Relaxed structures: SiO2

Films of SiO2 with (001) faces were cut to different thicknesses. Each has the bulk's composition, and bare surfaces. The in-plane lattice was held at the bulk's, and all atoms relaxed.

The (001) surface of SiO2 (P43212), 5.3 Å film, relaxed in PBEsol (Quantum ESPRESSO):
9
Lattice="5.0239 0 0 0 5.0239 0 0 0 17.5004" pbc="T T F"
O 1.059 4.172 6.871
Si 0.848 0.539 7.451
O 4.449 1.289 7.539
O 1.911 1.471 8.193
Si 3.414 1.61 8.75
O 3.553 3.113 9.308
O 3.735 0.575 9.961
Si 4.485 4.176 10.049
O 0.852 3.965 10.629
